Computed properties of SrCu3Al2 (P6/mmm)

This crystal was derived from SrAg3Al2 (P6/mmm) by replacing Ag by Cu.

We optimised the atoms and lattice with plane-wave r2SCAN in our DFT code, keeping the symmetry. For comparison we relaxed it with the hybrid HSE06 (our DFT code), PBEsol (our DFT code) and the machine-learned potential SevenNet-0.

Computing times, on virtual CPUs of a shared AMD EPYC server
Method | k-points | One run
r2SCAN (our DFT code) | 8×8×10 | 36 s on 1 CPU
PBEsol (our DFT code) | 8×8×10 | 29 s on 1 CPU
MS-PBEl (VASP) | 8×8×10 | not given
r2SCAN+SOC (our DFT code) | 8×8×10 | 72 s on 1 CPU
HSE06 (our DFT code) | 7×7×8 | 46 s on 4 CPUs
SevenNet-0 | n/a | under 1 s on 1 CPU
One run is the wall time to compute the 6-atom cell from scratch, at fixed geometry with those k-points, plus any analysis of its bands, orbitals and charges, which differs between methods.

r2SCAN: This metal's shear constants change too much with the k-mesh or smearing to give. HSE06 tends to make a metal's bands too wide and its moments too large, so a GGA is often nearer to measurement. The density of states is a broadened average over interpolated bands, and can be 20% or more from the value at the Fermi level itself.

Property | r2SCAN | HSE06 | PBEsol | SevenNet-0
Formation energy (eV/atom) | −0.212 | −0.207 | −0.205 | −0.254
Volume per atom (Å³) | 17.06 | 17.62 | 16.72 | 17.45
Bulk modulus (GPa) | 82 | n/a | 83 | 79
Density of states at E_F (states/eV per atom) | 0.51 | 0.39 | 0.53 | n/a
Shear modulus (GPa) | n/a | n/a | 31 | 31
Debye temperature from elasticity (K) | n/a | n/a | 312 | 312
Highest phonon at Γ (cm⁻¹) | n/a | n/a | 316 | 324

It has no band gap in r2SCAN. It has none in HSE06 either.

At 0 K, PBEsol finds no imaginary vibration at the zone centre.

data_SrCu3Al2
_symmetry_space_group_name_H-M 'P6/mmm'
_symmetry_Int_Tables_number 191
_cell_length_a 5.448
_cell_length_b 5.448
_cell_length_c 3.982
_cell_angle_alpha 90
_cell_angle_beta 90
_cell_angle_gamma 120
loop_
_atom_site_label
_atom_site_fract_x
_atom_site_fract_y
_atom_site_fract_z
Al1 0.3333 0.6667 0
Sr1 0 0 0
Cu1 0 0.5 0.5